Relaxed structures: Nb2C

In Nb2C, a fraction x of the Nb atoms was replaced by Ta. Every composition used one cell of 12 atoms with 8 of these sites, and the atoms and the lattice relaxed.

Nb2C (Pnma), relaxed in r2SCAN (our DFT code):
{"group": "Pnma", "cell": {"a": 10.973, "b": 3.093, "c": 4.977}, "sites": [["C", "4c", 0.1244, 0.75, 0.9902], ["Nb", "4c", 0.046, 0.25, 0.246], ["Nb", "4c", 0.2034, 0.25, 0.735]]}

Nb2C (Pnma), relaxed in vdW-DF3-opt1 (Quantum ESPRESSO):
{"group": "Pnma", "cell": {"a": 10.916, "b": 3.083, "c": 4.956}, "sites": [["C", "4c", 0.1247, 0.75, 0.9909], ["Nb", "4c", 0.0453, 0.25, 0.2469], ["Nb", "4c", 0.2037, 0.25, 0.7348]]}

Nb2C (Pnma), relaxed in HSE06 (our DFT code):
{"group": "Pnma", "cell": {"a": 10.913, "b": 3.071, "c": 4.957}, "sites": [["C", "4c", 0.1244, 0.75, 0.9898], ["Nb", "4c", 0.046, 0.25, 0.2449], ["Nb", "4c", 0.2035, 0.25, 0.735]]}

TaNb3C2 (Pmc21), relaxed in PBEsol (our DFT code):
{"group": "Pmc2_1", "cell": {"a": 3.069, "b": 4.943, "c": 10.865}, "sites": [["C", "2a", 0, 0.2424, 0.3752], ["C", "2b", 0.5, 0.2613, 0.625], ["Nb", "2a", 0, 0.0062, 0.5453], ["Nb", "2b", 0.5, 0.0132, 0.796], ["Nb", "2b", 0.5, 0.4979, 0.4546], ["Ta", "2a", 0, 0.4849, 0.204]]}

TaNbC (Pmc21), relaxed in PBEsol (our DFT code):
{"group": "Pmc2_1", "cell": {"a": 3.064, "b": 4.933, "c": 10.857}, "sites": [["C", "2a", 0, 0.243, 0.3761], ["C", "2b", 0.5, 0.2604, 0.6244], ["Nb", "2b", 0.5, 0.0125, 0.7959], ["Nb", "2b", 0.5, 0.4989, 0.9546], ["Ta", "2a", 0, 0.0057, 0.5449], ["Ta", "2a", 0, 0.4843, 0.2042]]}

TaNbC (Pmc21), relaxed in vdW-DF3-opt1 (Quantum ESPRESSO):
{"group": "Pmc2_1", "cell": {"a": 3.074, "b": 4.941, "c": 10.9}, "sites": [["C", "2a", 0, 0.243, 0.3762], ["C", "2b", 0.5, 0.2611, 0.6242], ["Nb", "2b", 0.5, 0.0135, 0.7961], ["Nb", "2b", 0.5, 0.4972, 0.9544], ["Ta", "2a", 0, 0.0054, 0.545], ["Ta", "2a", 0, 0.4831, 0.204]]}

TaNbC (Pmc21), relaxed in HSE06 (our DFT code):
{"group": "Pmc2_1", "cell": {"a": 3.067, "b": 4.943, "c": 10.901}, "sites": [["C", "2a", 0, 0.2416, 0.3765], ["C", "2b", 0.5, 0.2613, 0.6239], ["Nb", "2b", 0.5, 0.0132, 0.7962], ["Nb", "2b", 0.5, 0.4999, 0.4539], ["Ta", "2a", 0, 0.0061, 0.5455], ["Ta", "2a", 0, 0.4839, 0.2041]]}

Ta7NbC4 (Pm), relaxed in PBEsol (our DFT code):
{"group": "Pm", "cell": {"a": 4.922, "b": 3.059, "c": 10.847, "beta": 90.04}, "sites": [["C", "1a", 0.5089, 0, 0.3758], ["C", "1a", 0.9911, 0, 0.8764], ["C", "1b", 0.0084, 0.5, 0.1233], ["C", "1b", 0.4904, 0.5, 0.6242], ["Nb", "1a", 0.7491, 0, 0.5455], ["Ta", "1a", 0.2363, 0, 0.7046], ["Ta", "1a", 0.2637, 0, 0.2042], ["Ta", "1a", 0.7502, 0, 0.045], ["Ta", "1b", 0.2491, 0.5, 0.955], ["Ta", "1b", 0.253, 0.5, 0.4549], ["Ta", "1b", 0.7355, 0.5, 0.7958], ["Ta", "1b", 0.7643, 0.5, 0.2953]]}

Ta2C (Pnma), relaxed in r2SCAN (our DFT code):
{"group": "Pnma", "cell": {"a": 10.912, "b": 3.071, "c": 4.934}, "sites": [["C", "4c", 0.1229, 0.75, 0.9908], ["Ta", "4c", 0.0456, 0.25, 0.25], ["Ta", "4c", 0.2044, 0.25, 0.7355]]}

Ta2C (Pnma), relaxed in vdW-DF3-opt1 (Quantum ESPRESSO):
{"group": "Pnma", "cell": {"a": 10.881, "b": 3.065, "c": 4.926}, "sites": [["C", "4c", 0.1232, 0.75, 0.9912], ["Ta", "4c", 0.0452, 0.25, 0.2506], ["Ta", "4c", 0.2044, 0.25, 0.7352]]}

Ta2C (Pnma), relaxed in HSE06 (our DFT code):
{"group": "Pnma", "cell": {"a": 10.889, "b": 3.063, "c": 4.931}, "sites": [["C", "4c", 0.123, 0.75, 0.9906], ["Ta", "4c", 0.0455, 0.25, 0.2488], ["Ta", "4c", 0.2045, 0.25, 0.7359]]}
